Computed properties of TiSiN (I-4m2)

This crystal was built from TiMoN (I-4m2; itself made from Ti2N by substitution) by replacing Mo by Si.

Method
We optimised the atoms and lattice with plane-wave PBE in VASP, keeping the symmetry. For comparison we relaxed it with the machine-learned potential PET-MAD-S 1.6.

Computing times, on virtual CPUs of a shared server
Method | k-points | One run
PBE (VASP) | 13×13×13 | 2.8 min on 2 CPUs
rSCAN (VASP) | 13×13×13 | 6.3 min on 2 CPUs
PET-MAD-S 1.6 | n/a | under 1 s on 1 CPU
One run is the wall time to compute the 6-atom cell from scratch, at fixed geometry with those k-points, plus any analysis of its bands, orbitals and charges, which differs between methods.

A machine-learned potential finds that this structure, once disturbed, distorts and gains at least 67 meV per atom. The plasma energy is the unscreened one, from the bands' slopes on the Fermi surface, which was sampled on a fine grid of its own, and not on the k-mesh. It is not the plasmon's energy, which is shifted by transitions between bands. Among metals that have been measured, Drude fits to optical data mostly come within 10% of such values for simple and noble metals. They are up to about 40% lower for transition metals and their compounds, and lower still for strongly correlated ones. The mean over directions is a root mean square. The product ρλ of resistivity and mean free path follows from the Fermi surface alone, which was sampled on a fine grid of its own, and not on the k-mesh. It assumes one mean free path λ for all electrons, and gives neither ρ nor λ by itself. The smaller it is, the less resistivity a thin film's or wire's surfaces add. As a guide to real films it is rough: among metals that have been measured, fits to resistivity against thickness match it for some, and are larger for most, at times tenfold. The mean over directions is a harmonic one.

Properties
Property | PBE | PET-MAD-S 1.6
Formation energy (eV/atom) | −0.544 | −0.591
Volume per atom (Å³) | 11.42 | 11.23
Drude plasma energy (mean over directions), in eV | 3.46 | n/a
Resistivity times mean free path, ρλ (mean over directions), in 10⁻¹⁶ Ω m² | 13.5 | n/a

It has no band gap in PBE, and the states at the Fermi level are mainly Ti d.

Stability
At 0 K, PET-MAD-S 1.6 finds it unstable, with imaginary vibration at the zone centre (down to 381i cm⁻¹).

Structure
The crystal is tetragonal (I-4m2). Its primitive cell in POSCAR format:
TiSiN
1.0
-2.2176 2.2176 3.4833
2.2176 -2.2176 3.4833
2.2176 2.2176 -3.4833
N Ti Si
2 2 2
Direct
0.75 0.25 0.5
0 0 0
0.0345 0.5345 0.5
0.4655 0.9655 0.5
0.2666 0.2666 0
0.7335 0.7335 0